Relaxed structures: CdZnIn4O8

The amount of N in CdZnIn4O8 was varied, by putting it in place of one O atom (next to 3 In and 1 Zn) in cells of 28 and 14 atoms. In each cell the atoms and the lattice relaxed.

N substituting for O (next to 3 In and 1 Zn) in CdZnIn4O8 (F-43m), 6.25% N, spin-polarized, relaxed in r2SCAN (VASP):
28
Lattice="4.5428 0 -4.5428 4.5489 0.0217 4.5489 -0.0217 -9.1225 -0.0217" pbc="T T T"
O 3.533 -1.019 -3.516
In 3.385 -7.98 -3.421
In 1.122 -7.98 -1.157
O 3.334 -7.914 -1.209
In 3.383 -5.697 -1.16
O 5.751 -1.172 -1.168
In 5.671 -3.401 -1.148
O 5.542 -5.573 -1.03
O 3.509 -3.53 -1.034
O 1.027 -1.019 -1.01
Zn 4.53 -9.105 -0.013
Zn 0.006 -4.553 0.006
O 1.006 -8.101 1.006
O 3.513 -5.573 0.999
O 5.542 -3.524 1
In 5.665 -5.699 1.123
In 3.395 -3.401 1.128
O 5.725 -7.912 1.182
O 7.866 -5.755 1.18
N 1.159 -3.386 1.159
O 3.375 -1.172 1.208
In 1.156 -1.123 1.156
Cd 2.258 -6.829 2.258
Cd 6.797 -2.257 2.254
O 5.722 -5.755 3.324
O 3.344 -3.348 3.344
In 3.417 -1.127 3.417
O 3.514 -8.087 3.514

N substituting for O (next to 3 In and 1 Zn) in CdZnIn4O8 (F-43m), 6.25% N, spin-polarized, relaxed in PBEsol (VASP):
28
Lattice="4.5356 0 -4.5356 4.5437 0.0202 4.5437 -0.0202 -9.0993 -0.0202" pbc="T T T"
O 3.518 -1.019 -3.512
In 3.38 -7.959 -3.414
In 1.121 -7.959 -1.155
O 3.331 -7.898 -1.204
In 3.38 -5.687 -1.155
In 5.663 -3.395 -1.152
O 5.738 -1.165 -1.164
O 5.54 -5.567 -1.027
O 3.5 -3.522 -1.036
O 1.024 -1.019 -1.018
Zn 4.527 -9.082 -0.009
Zn 0.021 -4.529 0.021
O 1.008 -8.085 1.008
O 3.508 -5.567 1.004
O 5.533 -3.511 0.997
In 5.662 -5.683 1.126
In 3.384 -3.395 1.128
In 1.15 -1.13 1.15
O 5.717 -7.893 1.182
O 7.863 -5.735 1.179
N 1.165 -3.366 1.165
O 3.372 -1.165 1.202
Cd 2.257 -6.818 2.257
Cd 6.788 -2.256 2.253
O 5.715 -5.735 3.328
O 3.348 -3.345 3.348
In 3.408 -1.127 3.408
O 3.51 -8.063 3.51

N substituting for O (next to 3 In and 1 Zn) in CdZnIn4O8 (F-43m), 12.5% N, spin-polarized, relaxed in r2SCAN (VASP):
14
Lattice="-4.5358 0 4.5358 0.0405 4.5763 4.5763 -4.5358 4.5358 0" pbc="T T T"
In -1.133 1.147 1.147
In -3.388 3.402 1.147
In -3.388 1.147 3.402
O -3.323 3.362 3.362
In -1.111 3.425 3.425
O -5.709 5.748 3.362
Zn -4.492 4.58 4.58
O -8.05 5.557 5.557
O -5.515 8.093 5.59
O -5.709 3.362 5.748
N -3.337 5.734 5.734
Cd -6.787 6.821 6.821
O -5.515 5.59 8.093
O -8.017 8.093 8.093

N substituting for O (next to 3 In and 1 Zn) in CdZnIn4O8 (F-43m), 12.5% N, spin-polarized, relaxed in PBEsol (VASP):
14
Lattice="-4.5279 0 4.5279 0.0379 4.5658 4.5658 -4.5279 4.5279 0" pbc="T T T"
In -1.138 1.144 1.144
In -3.384 3.39 1.144
In -3.384 1.144 3.39
O -3.323 3.361 3.361
In -1.113 3.415 3.415
O -5.695 5.733 3.361
Zn -4.476 4.58 4.58
O -8.038 5.545 5.545
O -5.513 8.071 5.58
O -5.695 3.361 5.733
N -3.327 5.729 5.729
Cd -6.779 6.805 6.805
O -5.513 5.58 8.071
O -8.004 8.071 8.071
